Relaxed structures: Na2CoSnO4

In Na2CoSnO4, a fraction x of the Na atoms was replaced by Li. Every composition used one cell of 8 atoms with 2 of these sites, and the atoms and the lattice relaxed.

Na2CoSnO4 (P2/m), spin-polarized, relaxed in HISS:
{"group": "P2/m", "cell": {"a": 5.415, "b": 3.108, "c": 5.661, "beta": 108.86}, "sites": [["Co", "1f", 0, 0.5, 0.5], ["Na", "1a", 0, 0, 0], ["Na", "1e", 0.5, 0.5, 0], ["O", "2m", 0.2466, 0, 0.6966], ["O", "2n", 0.2768, 0.5, 0.2891], ["Sn", "1g", 0.5, 0, 0.5]]}

NaLiCoSnO4 (P2/m), spin-polarized, relaxed in PBEsol:
{"group": "P2/m", "cell": {"a": 5.423, "b": 3.06, "c": 5.587, "beta": 111.9}, "sites": [["Co", "1f", 0, 0.5, 0.5], ["Li", "1a", 0, 0, 0], ["Na", "1e", 0.5, 0.5, 0], ["O", "2m", 0.2483, 0, 0.6992], ["O", "2n", 0.2528, 0.5, 0.2674], ["Sn", "1g", 0.5, 0, 0.5]]}

NaLiCoSnO4 (P2/m), spin-polarized, relaxed in r2SCAN:
{"group": "P2/m", "cell": {"a": 5.435, "b": 3.073, "c": 5.587, "beta": 112.08}, "sites": [["Co", "1f", 0, 0.5, 0.5], ["Li", "1a", 0, 0, 0], ["Na", "1e", 0.5, 0.5, 0], ["O", "2m", 0.2514, 0, 0.6987], ["O", "2n", 0.257, 0.5, 0.2683], ["Sn", "1g", 0.5, 0, 0.5]]}

NaLiCoSnO4 (P2/m), spin-polarized, relaxed in HISS:
{"group": "P2/m", "cell": {"a": 5.404, "b": 3.065, "c": 5.59, "beta": 112.19}, "sites": [["Co", "1f", 0, 0.5, 0.5], ["Li", "1a", 0, 0, 0], ["Na", "1e", 0.5, 0.5, 0], ["O", "2m", 0.2549, 0, 0.6964], ["O", "2n", 0.2597, 0.5, 0.2722], ["Sn", "1g", 0.5, 0, 0.5]]}

Li2CoSnO4 (P2/m), spin-polarized, relaxed in HSE06:
{"group": "P2/m", "cell": {"a": 5.197, "b": 3.056, "c": 5.301, "beta": 109.95}, "sites": [["Co", "1e", 0.5, 0.5, 0], ["Li", "1a", 0, 0, 0], ["Li", "1f", 0, 0.5, 0.5], ["O", "2m", 0.276, 0, 0.7474], ["O", "2n", 0.2603, 0.5, 0.2658], ["Sn", "1g", 0.5, 0, 0.5]]}

Li2CoSnO4 (P2/m), spin-polarized, relaxed in PBEsol:
{"group": "P2/m", "cell": {"a": 5.202, "b": 3.03, "c": 5.303, "beta": 110.26}, "sites": [["Co", "1e", 0.5, 0.5, 0], ["Li", "1a", 0, 0, 0], ["Li", "1f", 0, 0.5, 0.5], ["O", "2m", 0.2744, 0, 0.7498], ["O", "2n", 0.2558, 0.5, 0.2607], ["Sn", "1g", 0.5, 0, 0.5]]}

Li2CoSnO4 (P2/m), spin-polarized, relaxed in r2SCAN:
{"group": "P2/m", "cell": {"a": 5.198, "b": 3.049, "c": 5.317, "beta": 110.27}, "sites": [["Co", "1e", 0.5, 0.5, 0], ["Li", "1a", 0, 0, 0], ["Li", "1f", 0, 0.5, 0.5], ["O", "2m", 0.2759, 0, 0.7484], ["O", "2n", 0.2575, 0.5, 0.2645], ["Sn", "1g", 0.5, 0, 0.5]]}

Li2CoSnO4 (P2/m), spin-polarized, relaxed in HISS:
{"group": "P2/m", "cell": {"a": 5.168, "b": 3.044, "c": 5.283, "beta": 109.97}, "sites": [["Co", "1e", 0.5, 0.5, 0], ["Li", "1a", 0, 0, 0], ["Li", "1f", 0, 0.5, 0.5], ["O", "2m", 0.2767, 0, 0.7465], ["O", "2n", 0.2626, 0.5, 0.2672], ["Sn", "1g", 0.5, 0, 0.5]]}
